Relaxed structures: Sc3SnO

In Sc3SnO, one Sn atom in 6 was replaced by Ti, Mn or Bi. All runs used one cell of 30 atoms, in which the atoms and the lattice relaxed.

Sc3SnO (C2/m), relaxed in PBEsol (our DFT code):
{"group": "C2/m", "cell": {"a": 8.706, "b": 8.706, "c": 4.491, "beta": 90.02}, "sites": [["O", "4f", 0.25, 0.25, 0.5], ["Sc", "4e", 0.25, 0.25, 0], ["Sc", "4h", 0, 0.2216, 0.5], ["Sc", "4i", 0.2216, 0.5, 0.5], ["Sn", "2a", 0, 0, 0], ["Sn", "2b", 0, 0.5, 0]]}

Sc3SnO (started in C2/m), relaxed in SG4 (VASP):
{"group": "P4/mbm", "cell": {"a": 6.164, "c": 4.515}, "sites": [["O", "2b", 0, 0, 0.5], ["Sc", "2a", 0, 0, 0], ["Sc", "4h", 0.2199, 0.7199, 0.5], ["Sn", "2d", 0, 0.5, 0]]}

Sc3SnO (C2/m), relaxed in r2SCAN (our DFT code):
{"group": "C2/m", "cell": {"a": 8.683, "b": 8.681, "c": 4.688, "beta": 90.01}, "sites": [["O", "4f", 0.25, 0.25, 0.5], ["Sc", "4e", 0.25, 0.25, 0], ["Sc", "4h", 0, 0.2033, 0.5], ["Sc", "4i", 0.2035, 0.5, 0.5001], ["Sn", "2a", 0, 0, 0], ["Sn", "2b", 0, 0.5, 0]]}

Sc3SnO (C2/m), relaxed in HSE06 (our DFT code):
{"group": "C2/m", "cell": {"a": 8.637, "b": 8.634, "c": 4.741, "beta": 90.0}, "sites": [["O", "4f", 0.25, 0.25, 0.5], ["Sc", "4e", 0.25, 0.25, 0], ["Sc", "4h", 0, 0.1982, 0.5], ["Sc", "4i", 0.1982, 0.5, 0.5002], ["Sn", "2a", 0, 0, 0], ["Sn", "2b", 0, 0.5, 0]]}

Ti substituting for Sn in Sc3SnO (C2/m), 1 in 6, relaxed in PBEsol (our DFT code):
{"group": "C2/m", "cell": {"a": 12.438, "b": 8.787, "c": 9.82, "beta": 108.43}, "sites": [["O", "4f", 0.25, 0.25, 0.5], ["O", "8j", 0.0839, 0.2484, 0.8354], ["Sc", "4e", 0.25, 0.25, 0], ["Sc", "4g", 0, 0.2519, 0], ["Sc", "4i", 0.0802, 0.5, 0.8271], ["Sc", "4i", 0.084, 0, 0.8313], ["Sc", "4i", 0.2464, 0.5, 0.4993], ["Sc", "8j", 0.0819, 0.2544, 0.3362], ["Sc", "8j", 0.1626, 0.2566, 0.6627], ["Sn", "2c", 0, 0, 0.5], ["Sn", "4i", 0.1658, 0, 0.1665], ["Sn", "4i", 0.1676, 0.5, 0.1665], ["Ti", "2d", 0, 0.5, 0.5]]}

Ti substituting for Sn in Sc3SnO (C2/m), 1 in 6, relaxed in r2SCAN (our DFT code):
{"group": "C2/m", "cell": {"a": 12.553, "b": 8.876, "c": 9.916, "beta": 108.44}, "sites": [["O", "4f", 0.25, 0.25, 0.5], ["O", "8j", 0.0844, 0.2477, 0.8361], ["Sc", "4e", 0.25, 0.25, 0], ["Sc", "4g", 0, 0.2509, 0], ["Sc", "4i", 0.0789, 0.5, 0.8261], ["Sc", "4i", 0.0847, 0, 0.8297], ["Sc", "4i", 0.2459, 0.5, 0.4982], ["Sc", "8j", 0.0814, 0.2555, 0.3367], ["Sc", "8j", 0.1614, 0.2596, 0.6615], ["Sn", "2c", 0, 0, 0.5], ["Sn", "4i", 0.1659, 0, 0.1664], ["Sn", "4i", 0.1672, 0.5, 0.166], ["Ti", "2d", 0, 0.5, 0.5]]}

Ti substituting for Sn in Sc3SnO (C2/m), 1 in 6, relaxed in HSE06 (our DFT code):
{"group": "C2/m", "cell": {"a": 12.68, "b": 8.767, "c": 9.872, "beta": 106.0}, "sites": [["O", "4f", 0.25, 0.25, 0.5], ["O", "8j", 0.0828, 0.2473, 0.8345], ["Sc", "4e", 0.25, 0.25, 0], ["Sc", "4g", 0, 0.2083, 0], ["Sc", "4i", 0.0677, 0.5, 0.8507], ["Sc", "4i", 0.0992, 0, 0.808], ["Sc", "4i", 0.2453, 0, 0.5289], ["Sc", "8j", 0.085, 0.2474, 0.3319], ["Sc", "8j", 0.1546, 0.2937, 0.6552], ["Sn", "2c", 0, 0, 0.5], ["Sn", "4i", 0.1638, 0.5, 0.1606], ["Sn", "4i", 0.1705, 0, 0.1661], ["Ti", "2d", 0, 0.5, 0.5]]}

Mn substituting for Sn in Sc3SnO (C2/m), 1 in 6, spin-polarized, relaxed in PBEsol (our DFT code):
{"group": "C2/m", "cell": {"a": 12.373, "b": 8.747, "c": 9.779, "beta": 108.41}, "sites": [["Mn", "2d", 0, 0.5, 0.5], ["O", "4f", 0.25, 0.25, 0.5], ["O", "8j", 0.0832, 0.2503, 0.8327], ["Sc", "4e", 0.25, 0.25, 0], ["Sc", "4g", 0, 0.2516, 0], ["Sc", "4i", 0.081, 0.5, 0.8248], ["Sc", "4i", 0.0831, 0, 0.8313], ["Sc", "4i", 0.2458, 0.5, 0.5003], ["Sc", "8j", 0.0813, 0.2575, 0.3379], ["Sc", "8j", 0.1624, 0.2574, 0.6622], ["Sn", "2c", 0, 0, 0.5], ["Sn", "4i", 0.1656, 0, 0.167], ["Sn", "4i", 0.1679, 0.5, 0.1669]]}

Mn substituting for Sn in Sc3SnO (C2/m), 1 in 6, spin-polarized, relaxed in r2SCAN (our DFT code) (doubtful):
{"group": "C2/m", "cell": {"a": 12.584, "b": 8.776, "c": 9.897, "beta": 107.39}, "sites": [["Mn", "2d", 0, 0.5, 0.5], ["O", "4f", 0.25, 0.25, 0.5], ["O", "8j", 0.0827, 0.249, 0.8324], ["Sc", "4e", 0.25, 0.25, 0], ["Sc", "4g", 0, 0.2207, 0], ["Sc", "4i", 0.0707, 0.5, 0.8463], ["Sc", "4i", 0.0924, 0, 0.8131], ["Sc", "4i", 0.2445, 0, 0.5214], ["Sc", "8j", 0.0862, 0.2533, 0.3305], ["Sc", "8j", 0.154, 0.2851, 0.6546], ["Sn", "2c", 0, 0, 0.5], ["Sn", "4i", 0.1658, 0.5, 0.1621], ["Sn", "4i", 0.1692, 0, 0.1681]]}

Bi substituting for Sn in Sc3SnO (C2/m), 1 in 6, relaxed in PBEsol (our DFT code):
{"group": "C2/m", "cell": {"a": 12.581, "b": 8.685, "c": 9.796, "beta": 105.78}, "sites": [["Bi", "2d", 0, 0.5, 0.5], ["O", "4f", 0.25, 0.25, 0.5], ["O", "8j", 0.0839, 0.2496, 0.8335], ["Sc", "4e", 0.25, 0.25, 0], ["Sc", "4g", 0, 0.2849, 0], ["Sc", "4i", 0.0714, 0, 0.8569], ["Sc", "4i", 0.0967, 0.5, 0.8128], ["Sc", "4i", 0.2405, 0.5, 0.5257], ["Sc", "8j", 0.084, 0.2467, 0.3309], ["Sc", "8j", 0.1675, 0.2123, 0.6674], ["Sn", "2c", 0, 0, 0.5], ["Sn", "4i", 0.1657, 0.5, 0.1659], ["Sn", "4i", 0.1666, 0, 0.1657]]}

Bi substituting for Sn in Sc3SnO (C2/m), 1 in 6, relaxed in SG4 (VASP):
{"group": "C2/m", "cell": {"a": 12.625, "b": 8.694, "c": 9.816, "beta": 105.56}, "sites": [["Bi", "2d", 0, 0.5, 0.5], ["O", "4f", 0.25, 0.25, 0.5], ["O", "8j", 0.0839, 0.2496, 0.8335], ["Sc", "4e", 0.25, 0.25, 0], ["Sc", "4g", 0, 0.2866, 0], ["Sc", "4i", 0.0708, 0, 0.858], ["Sc", "4i", 0.0973, 0.5, 0.8116], ["Sc", "4i", 0.2398, 0.5, 0.5268], ["Sc", "8j", 0.084, 0.2468, 0.331], ["Sc", "8j", 0.1675, 0.2107, 0.6673], ["Sn", "2c", 0, 0, 0.5], ["Sn", "4i", 0.1657, 0.5, 0.1659], ["Sn", "4i", 0.1666, 0, 0.1656]]}

Bi substituting for Sn in Sc3SnO (C2/m), 1 in 6, relaxed in r2SCAN (our DFT code):
{"group": "C2/m", "cell": {"a": 12.823, "b": 8.68, "c": 9.871, "beta": 103.88}, "sites": [["Bi", "2d", 0, 0.5, 0.5], ["O", "4f", 0.25, 0.25, 0.5], ["O", "8j", 0.0841, 0.2499, 0.8334], ["Sc", "4e", 0.25, 0.25, 0], ["Sc", "4g", 0, 0.298, 0], ["Sc", "4i", 0.0671, 0, 0.8653], ["Sc", "4i", 0.1015, 0.5, 0.8044], ["Sc", "4i", 0.2365, 0.5, 0.5347], ["Sc", "8j", 0.0843, 0.2462, 0.3302], ["Sc", "8j", 0.1676, 0.1994, 0.6672], ["Sn", "2c", 0, 0, 0.5], ["Sn", "4i", 0.1656, 0.5, 0.166], ["Sn", "4i", 0.1663, 0, 0.1651]]}

Bi substituting for Sn in Sc3SnO (C2/m), 1 in 6, relaxed in HSE06 (our DFT code):
{"group": "C2/m", "cell": {"a": 12.857, "b": 8.639, "c": 9.853, "beta": 103.17}, "sites": [["Bi", "2d", 0, 0.5, 0.5], ["O", "4f", 0.25, 0.25, 0.5], ["O", "8j", 0.0843, 0.2498, 0.8336], ["Sc", "4e", 0.25, 0.25, 0], ["Sc", "4g", 0, 0.302, 0], ["Sc", "4i", 0.0659, 0, 0.8682], ["Sc", "4i", 0.103, 0.5, 0.8016], ["Sc", "4i", 0.2351, 0.5, 0.5374], ["Sc", "8j", 0.0841, 0.2463, 0.3303], ["Sc", "8j", 0.1677, 0.1956, 0.6673], ["Sn", "2c", 0, 0, 0.5], ["Sn", "4i", 0.1655, 0.5, 0.1662], ["Sn", "4i", 0.1662, 0, 0.1651]]}
